Relaxed structures: IrCo3Si4

The amount of Ge in IrCo3Si4 was varied, by putting it in place of one Si atom (next to 6 Co, 1 Ir and 6 Si) in cells of 32, 16 and 8 atoms. In each cell the atoms and the lattice relaxed.

Ge substituting for Si (next to 6 Co, 1 Ir and 6 Si) in IrCo3Si4 (R3), 6.25% Ge, relaxed in r2SCAN (our DFT code):
{"group": "R3", "cell": {"a": 12.698, "c": 7.827}, "sites": [["Co", "9b", 0.0146, 0.1322, 0.3883], ["Co", "9b", 0.015, 0.6299, 0.3827], ["Co", "9b", 0.0356, 0.2177, 0.7169], ["Co", "9b", 0.1799, 0.4612, 0.7153], ["Ge", "3a", 0, 0, 0.1694], ["Ir", "3a", 0, 0, 0.8542], ["Ir", "9b", 0.0016, 0.5014, 0.8574], ["Si", "9b", 0.0006, 0.5001, 0.1675], ["Si", "9b", 0.0513, 0.3495, 0.941], ["Si", "9b", 0.0514, 0.8491, 0.9391], ["Si", "9b", 0.132, 0.1158, 0.6083], ["Si", "9b", 0.1498, 0.7036, 0.9422]]}

Ge substituting for Si (next to 6 Co, 1 Ir and 6 Si) in IrCo3Si4 (R3), 6.25% Ge, relaxed in PBE (VASP):
{"group": "R3", "cell": {"a": 12.828, "c": 7.897}, "sites": [["Co", "9b", 0.0143, 0.1323, 0.3883], ["Co", "9b", 0.0148, 0.6298, 0.3826], ["Co", "9b", 0.0356, 0.2175, 0.7169], ["Co", "9b", 0.1795, 0.4611, 0.715], ["Ge", "3a", 0, 0, 0.1693], ["Ir", "3a", 0, 0, 0.8538], ["Ir", "9b", 0.0016, 0.5014, 0.8577], ["Si", "9b", 0.0007, 0.5001, 0.1675], ["Si", "9b", 0.0514, 0.3499, 0.9411], ["Si", "9b", 0.0515, 0.8495, 0.9393], ["Si", "9b", 0.1322, 0.1157, 0.6083], ["Si", "9b", 0.1494, 0.7034, 0.9422]]}

Ge substituting for Si (next to 6 Co, 1 Ir and 6 Si) in IrCo3Si4 (R3), 12.5% Ge, relaxed in r2SCAN (our DFT code):
{"group": "R3", "cell": {"a": 6.359, "c": 15.713}, "sites": [["Co", "9b", 0.0254, 0.2561, 0.6912], ["Co", "9b", 0.031, 0.2647, 0.1934], ["Ge", "3a", 0, 0, 0.0843], ["Ir", "3a", 0, 0, 0.4283], ["Ir", "3a", 0, 0, 0.9274], ["Si", "3a", 0, 0, 0.5835], ["Si", "9b", 0.1037, 0.6989, 0.9699], ["Si", "9b", 0.1061, 0.7012, 0.471]]}

Ge substituting for Si (next to 6 Co, 1 Ir and 6 Si) in IrCo3Si4 (R3), 12.5% Ge, relaxed in PBE (VASP):
{"group": "R3", "cell": {"a": 6.424, "c": 15.86}, "sites": [["Co", "9b", 0.0243, 0.2558, 0.6911], ["Co", "9b", 0.0305, 0.2648, 0.1934], ["Ge", "3a", 0, 0, 0.0842], ["Ir", "3a", 0, 0, 0.4286], ["Ir", "3a", 0, 0, 0.9272], ["Si", "3a", 0, 0, 0.5835], ["Si", "9b", 0.1041, 0.7, 0.97], ["Si", "9b", 0.1062, 0.7017, 0.4709]]}

Ge substituting for Si (next to 6 Co, 1 Ir and 6 Si) in IrCo3Si4 (R3), 25% Ge, relaxed in r2SCAN (our DFT code):
{"group": "R3", "cell": {"a": 6.379, "c": 7.921}, "sites": [["Co", "9b", 0.0994, 0.6919, 0.0521], ["Ge", "3a", 0, 0, 0.1673], ["Ir", "3a", 0, 0, 0.8545], ["Si", "9b", 0.0349, 0.2606, 0.6073]]}

Ge substituting for Si (next to 6 Co, 1 Ir and 6 Si) in IrCo3Si4 (R3), 25% Ge, relaxed in PBE (VASP):
{"group": "R3", "cell": {"a": 6.444, "c": 8.0}, "sites": [["Co", "9b", 0.0986, 0.6909, 0.052], ["Ge", "3a", 0, 0, 0.1671], ["Ir", "3a", 0, 0, 0.8543], ["Si", "9b", 0.0357, 0.2614, 0.6075]]}

Ge substituting for Si (next to 6 Co, 1 Ir and 6 Si) in IrCo3Si4 (R3), 25% Ge, relaxed in PBEsol (Quantum ESPRESSO):
{"group": "R3", "cell": {"a": 6.37, "c": 7.908}, "sites": [["Co", "9b", 0.0994, 0.6929, 0.0521], ["Ge", "3a", 0, 0, 0.1671], ["Ir", "3a", 0, 0, 0.8538], ["Si", "9b", 0.0349, 0.2616, 0.6076]]}
